Cubic MnRhTe from first principles

The starting structure is a calculated one from the Open Quantum Materials Database.

How was it computed?
We optimised the atoms and lattice with plane-wave PBEsol in VASP, keeping the symmetry. We then ran the hybrid HSE06 (VASP) on the result. For comparison we relaxed it with the machine-learned potential SevenNet-l3i5 and r2SCAN (VASP).

Computing times, on virtual CPUs of a shared AMD EPYC server
Method | k-points | One run
PBEsol (VASP) | 11×11×11 | not given
r2SCAN (VASP) | 11×11×11 | not given
HSE06 (VASP) | 10×10×10 | not given
RPA@PBEsol (VASP) | n/a | not given
SevenNet-l3i5 | n/a | under 1 s on 1 CPU
PBEsol+DMFT (w2dynamics) | 18×18×18 | 11 min on 8 CPUs
One run is the wall time to compute the 3-atom cell from scratch, at fixed geometry with those k-points, plus any analysis of its bands, orbitals and charges, which differs between methods. HSE06 (VASP) takes its exact exchange from every second k-point along each axis. The RPA's time for a cell covers about twenty starts of its program, on the primitive cell and several k-meshes, which count as one run. DMFT's k-points and times are for primitive cells, which can have fewer atoms, and one run covers its bands and all the iterations of its loop.

The formation energy's elemental references include antiferromagnetic fcc Mn. HSE06 tends to make a metal's bands too wide and its moments too large, so a GGA is often nearer to measurement. The density of states is a broadened average over interpolated bands, and can be 20% or more from the value at the Fermi level itself. Bulk MnRhTe was computed with parallel spins. At its relaxed geometry under PBEsol, the lower of two antiparallel starts ends about 115 meV per magnetic atom higher, and no other order was tried.

Where are the atoms?
{"space_group": "F-43m (No. 216)", "abc_angstrom": [6.06, 6.06, 6.06], "angles": [90, 90, 90], "sites": [["Mn", "4a", 0, 0, 0], ["Rh", "4c", 0.25, 0.25, 0.25], ["Te", "4b", 0, 0, 0.5]]}

What is known of its stability?
At 0 K, PBEsol finds no imaginary vibration at the zone centre. The RPA's numerical error is about 5 meV per atom in a crystal with a clear gap and 15 in one without (40 in a magnetic metal), or at times three times that, so it doesn't resolve smaller differences. Its formation energies count from magnetic elements whose own energies can be 0.1 to 0.2 eV per atom off. In RPA@PBEsol (VASP), at the PBEsol geometry and so with some strain energy, this crystal's formation energy from the elements is −0.355 eV/atom.

What does the calculation predict?
Property | PBEsol | HSE06 | SevenNet-l3i5 | r2SCAN
Formation energy (eV/atom) | −0.177 | n/a | −0.304 | −0.467
Spin moment per atom (μB) | 1.33 | 1.41 | n/a | 1.37
Volume per atom (Å³) | 18.54 | n/a | 19.60 | 19.29
Bulk modulus (GPa) | 129 | n/a | 118 | 114
Density of states at E_F (states/eV per atom) | 0.42 | 0.32 | n/a | 0.44
Shear modulus (GPa) | 28 | n/a | 13 | 29

It has no band gap in PBEsol, and the states at the Fermi level are mainly Rh d and Mn d. It has none in HSE06 either. Dynamical mean-field theory (PBEsol+DMFT in w2dynamics; U = 6 eV and J = 0.76 eV on Mn d; U = 4.5 eV and J = 0.67 eV on Rh d; a static U of 2 eV on Te p) describes the paramagnet at 600 K. Such results depend on U and J, and some true Mott insulators stay metals. The paramagnet is a bad metal, in which d electrons of Mn scatter too strongly to form quasiparticles, so it has no mass enhancement. It has unscreened d moments of up to 3.9 μB.